Monoclinic BaSrRh4Ge4 from first principles

The starting structure is that of BaRh2Ge2 (I4/mmm), with half of the Ba replaced by Sr in one ordered arrangement.

Method
PBEsol: plane-wave DFT, gave the structure
MACE-MPA-0: machine-learned potential, relaxed for itself

Computing times, on virtual CPUs of a shared Intel Xeon (Granite Rapids) server
Method | k-points | One run
PBEsol | 8×8×4 | 40 s on 2 CPUs
r2SCAN | 8×8×4 | 4.6 min on 1 CPU
MACE-MPA-0 | n/a | under 1 s on 1 CPU
One run is the wall time to compute the 10-atom cell from scratch, at fixed geometry with those k-points, plus any analysis of its bands, orbitals and charges, which differs between methods.

The density of states is a broadened average over interpolated bands, and can be 20% or more from the value at the Fermi level itself.

Structure
{"space_group": "C2/m (No. 12)", "abc_angstrom": [11.856, 4.179, 8.366], "angles": [90, 110.63, 90], "sites": [["Ge", "4i", 0.6373, 0, 0.3168], ["Ge", "4i", 0.3641, 0, 0.1801], ["Sr", "2a", 0, 0, 0], ["Rh", "4i", 0.2497, 0, 0.3739], ["Rh", "4i", 0.7498, 0, 0.1239], ["Ba", "2c", 0, 0, 0.5]]}

Properties
Property | Method and value
Formation energy (eV/atom) | PBEsol gives −0.780, MACE-MPA-0 gives −0.766
Volume per atom (Å³) | PBEsol gives 19.39, MACE-MPA-0 gives 20.87
Bulk modulus (GPa) | PBEsol gives 83, MACE-MPA-0 gives 60
Density of states at E_F (states/eV per atom) | PBEsol gives 0.29
Shear modulus (GPa) | PBEsol gives 55, MACE-MPA-0 gives 34
Debye temperature from elasticity (K) | PBEsol gives 322, MACE-MPA-0 gives 260
Highest phonon at Γ (cm⁻¹) | PBEsol gives 263, MACE-MPA-0 gives 233

It has no band gap in PBEsol, and the states at the Fermi level are mainly Rh d and Ge p.

Stability
At 0 K, PBEsol finds no imaginary vibration at the zone centre.